Relaxed structures: In4Ga4As7Sb

In In4Ga4As7Sb, one In atom in 8 (site 4 of 4) was replaced by Mg or Pb. All runs used one cell of 32 atoms, in which the atoms and the lattice relaxed.

Mg substituting for In (site 4 of 4) in In4Ga4As7Sb (Pm), 1 in 8, relaxed in r2SCAN:
32
Lattice="0 -8.2831 0 -7.2798 -4.1415 0.0061 0.0115 4.1415 -13.8829" pbc="T T T"
Ga -1.188 -2.091 -13.87
Ga -1.188 2.091 -13.87
As -1.118 -2.063 -11.38
As -1.118 2.063 -11.38
Sb -4.924 -4.142 -11.307
Sb -4.916 0 -11.328
In -2.316 -4.142 -10.353
Ga -6.208 -6.215 -10.346
Ga -6.208 -2.068 -10.346
In -2.321 0 -10.327
As -6.202 -6.216 -7.894
As -6.202 -2.067 -7.894
As -2.314 -4.142 -7.73
As -2.312 0 -7.713
In -4.854 -4.142 -6.957
In -4.859 -8.283 -6.939
Ga -1.184 -6.201 -6.897
Ga -1.184 -2.082 -6.897
As -1.228 -6.276 -4.465
As -1.228 -2.007 -4.465
As -4.759 -8.283 -4.344
As -4.827 -4.142 -4.337
In -6.115 -10.311 -3.485
In -6.115 -6.255 -3.485
In -2.349 -4.142 -3.479
Mg -2.398 -8.283 -3.376
As -6.086 -10.345 -0.825
As -2.408 -8.283 -0.768
As -6.086 -6.221 -0.825
As -2.403 -4.142 -0.787
Ga -4.832 -8.283 -0.076
Ga -4.856 -4.142 -0.111

Mg substituting for In (site 4 of 4) in In4Ga4As7Sb (Pm), 1 in 8, relaxed in PBEsol:
32
Lattice="0 -8.246 0 -7.2671 -4.123 0.0075 0.0143 4.123 -13.8509" pbc="T T T"
Ga -1.181 -2.077 -13.841
Ga -1.181 2.077 -13.841
As -1.112 -2.05 -11.356
As -1.112 2.05 -11.356
Sb -4.91 -4.123 -11.284
Sb -4.901 0 -11.309
Ga -6.194 -6.188 -10.318
In -2.31 -4.123 -10.333
Ga -6.194 -2.058 -10.318
In -2.318 0 -10.299
As -6.188 -6.187 -7.872
As -6.188 -2.059 -7.872
As -2.313 -4.123 -7.717
As -2.309 0 -7.693
In -4.847 -8.246 -6.925
Ga -1.181 -6.171 -6.886
In -4.84 -4.123 -6.935
Ga -1.181 -2.075 -6.886
As -1.227 -6.255 -4.457
As -1.227 -1.991 -4.457
As -4.74 -8.246 -4.335
As -4.813 -4.123 -4.319
In -6.109 -10.261 -3.477
In -6.109 -6.231 -3.477
In -2.34 -4.123 -3.467
Mg -2.393 -8.246 -3.338
As -6.078 -10.298 -0.826
As -6.078 -6.194 -0.826
As -2.4 -4.123 -0.787
As -2.407 -8.246 -0.745
Ga -4.828 -8.246 -0.079
Ga -4.847 -4.123 -0.122

Pb substituting for In (site 4 of 4) in In4Ga4As7Sb (Pm), 1 in 8, relaxed in r2SCAN:
32
Lattice="0 -8.4273 0 -7.304 -4.2136 0.0061 0.0116 4.2136 -13.8982" pbc="T T T"
Ga -1.186 -2.094 -13.85
Ga -1.186 2.094 -13.85
As -1.129 -2.093 -11.364
As -1.129 2.093 -11.364
Sb -4.959 -4.214 -11.3
Sb -4.944 0 -11.296
Ga -6.2 -6.321 -10.401
In -2.326 -4.214 -10.415
Ga -6.2 -2.107 -10.401
In -2.324 0 -10.352
As -6.205 -6.316 -7.924
As -6.205 -2.111 -7.924
As -2.329 -4.214 -7.772
As -2.311 0 -7.709
In -4.892 -8.427 -7.039
Ga -1.185 -6.295 -6.988
In -4.882 -4.214 -7.019
Ga -1.185 -2.133 -6.988
As -1.15 -6.22 -4.519
As -1.15 -2.207 -4.519
As -4.933 -8.427 -4.399
As -4.858 -4.214 -4.37
In -6.087 -10.546 -3.422
Pb -2.374 -8.427 -3.445
In -6.087 -6.308 -3.422
In -2.422 -4.214 -3.418
As -6.104 -10.539 -0.779
As -6.104 -6.315 -0.779
As -2.422 -4.214 -0.745
As -2.435 -8.427 -0.615
Ga -4.88 -4.214 -0.053
Ga -4.909 -8.427 -0.047

Pb substituting for In (site 4 of 4) in In4Ga4As7Sb (Pm), 1 in 8, relaxed in PBEsol:
32
Lattice="0 -8.4244 0 -7.2912 -4.2122 0.0051 0.0098 4.2122 -13.7901" pbc="T T T"
Ga -1.184 -2.092 -13.76
Ga -1.184 2.092 -13.76
As -1.133 -2.096 -11.279
As -1.133 2.096 -11.279
Sb -4.946 -4.212 -11.215
Sb -4.933 0 -11.194
Ga -6.189 -6.317 -10.32
In -2.322 -4.212 -10.325
Ga -6.189 -2.107 -10.32
In -2.316 0 -10.271
As -6.194 -6.314 -7.848
As -6.194 -2.11 -7.848
As -2.323 -4.212 -7.692
As -2.31 0 -7.633
In -4.881 -8.424 -7.001
In -4.872 -4.212 -6.991
Ga -1.194 -6.299 -6.947
Ga -1.194 -2.125 -6.947
As -1.152 -6.21 -4.469
As -1.152 -2.214 -4.469
As -4.928 -8.424 -4.358
As -4.854 -4.212 -4.349
In -6.072 -10.552 -3.388
Pb -2.369 -8.424 -3.444
In -6.072 -6.297 -3.388
In -2.437 -4.212 -3.378
As -6.087 -10.539 -0.762
As -6.087 -6.31 -0.762
As -2.42 -4.212 -0.727
As -2.427 -8.424 -0.648
Ga -4.897 -8.424 -0.063
Ga -4.868 -4.212 -0.045
